Cr9Co2Ir (Immm)

This crystal was modelled from Fe3Ir (Immm) by replacing Fe by Cr, then replacing 66.7% of the Ir by Co in an ordered pattern.

How was it computed?
We optimised the atoms and lattice with plane-wave PBEsol in VASP, keeping the symmetry. For comparison we relaxed it with the machine-learned potential MACE-MPA-0.

Computing times, on virtual CPUs of a shared Intel Xeon server
Method | k-points | One run
PBEsol (VASP) | 9×9×9 | not given
MACE-MPA-0 | n/a | under 1 s on 1 CPU
PBEsol+DMFT (w2dynamics) | 10×10×10 | 19 min on 16 CPUs
One run is the wall time to compute the 12-atom cell from scratch, at fixed geometry with those k-points, plus any analysis of its bands, orbitals and charges, which differs between methods. DMFT's k-points and times are for primitive cells, which can have fewer atoms, and one run covers its bands and all the iterations of its loop.

The density of states is a broadened average over interpolated bands, and can be 20% or more from the value at the Fermi level itself. The spins were started parallel, and another order may lie lower.

Where are the atoms?
The crystal is orthorhombic (Immm). Its primitive cell in extended XYZ format, in Å:
12
Lattice="0 -4.0019 0 4.3005 2.001 3.9492 -4.3005 2.001 3.9492" pbc="T T T"
Cr 0 0 0
Cr -1.489 2.001 3.949
Cr 1.489 2.001 3.949
Cr 0 2.001 5.87
Cr -1.452 0 1.853
Cr 1.452 0 1.853
Cr -1.452 0 6.046
Cr 1.452 0 6.046
Cr 0 -2.001 2.029
Co 2.889 0 3.949
Co -2.889 0 3.949
Ir 0 0 3.949

What is known of its stability?
At 0 K, MACE-MPA-0 finds no imaginary vibration in a supercell of 24 atoms. In PBEsol it is unstable against its elements.

What does the calculation predict?
Property | Method and value
Formation energy (eV/atom) | PBEsol gives 0.092, MACE-MPA-0 gives 0.094
Spin moment per atom (μB) | PBEsol gives 0.29
Volume per atom (Å³) | PBEsol gives 11.33, MACE-MPA-0 gives 11.80
Bulk modulus (GPa) | MACE-MPA-0 gives 168
Density of states within 0.4 eV of E_F (states/eV per atom) | PBEsol gives 1.17

It has no band gap in PBEsol, and the states at the Fermi level are mainly Cr d and Co d. Dynamical mean-field theory (PBEsol+DMFT in w2dynamics; U = 7.3 eV and J = 0.88 eV on Co d; U = 4.5 eV and J = 0.7 eV on Cr d) describes the paramagnet at 600 K. Such results depend on U and J. The paramagnet is a metal whose quasiparticles are damped, so its mass enhancement is rough. It has a mass enhancement of 1.8 and unscreened d moments of up to 0.8 μB.